Ti2PtAl (P4/mmm)

Ti2PtAl was derived from Ti2RuAl (P4/mmm; itself made from TiRu by substitution) by replacing Ru by Pt.

Method
Structure relaxed by PBEsol in our DFT code. Relaxed separately: the machine-learned potential MACE-MPA-0 and r2SCAN (our DFT code).

Computing times, on virtual CPUs of a shared Intel Xeon (Granite Rapids) server
Method | k-points | One run
PBEsol (our DFT code) | 11×11×6 | 16 s on 1 CPU
r2SCAN (our DFT code) | 11×11×6 | 13 s on 1 CPU
MACE-MPA-0 | n/a | under 1 s on 1 CPU
One run is the wall time to compute the 4-atom cell from scratch, at fixed geometry with those k-points, plus any analysis of its bands, orbitals and charges, which differs between methods.

A machine-learned potential finds that this structure, once disturbed, distorts and gains at least 104 meV per atom. The density of states is a broadened average over interpolated bands, and can be 20% or more from the value at the Fermi level itself. The Fermi velocity is from interpolated bands, which at times puts it 10 to 20% too low.

Structure
The crystal is tetragonal (P4/mmm). Its primitive cell in POSCAR format:
Ti2PtAl
1.0
3.3545 0 0
0 3.3545 0
0 0 5.5284
Al Ti Pt
1 2 1
Direct
0.5 0.5 0
0 0 0.7447
0 0 0.2553
0.5 0.5 0.5

Properties
Property | PBEsol | MACE-MPA-0 | r2SCAN
Formation energy (eV/atom) | −0.607 | −0.606 | −0.654
Volume per atom (Å³) | 15.55 | 16.02 | 15.83
Density of states at E_F (states/eV per atom) | 1.15 | n/a | 1.02
Highest phonon at Γ (cm⁻¹) | 316 | 291 | 321
Mean Fermi velocity (10⁵ m/s) | 3.1 | n/a | 3.4

It has no band gap in PBEsol, and the states at the Fermi level are mainly Ti d.

Stability
At 0 K, PBEsol finds it unstable against strain, though PBEsol in the program GPAW finds no imaginary vibration at the zone centre.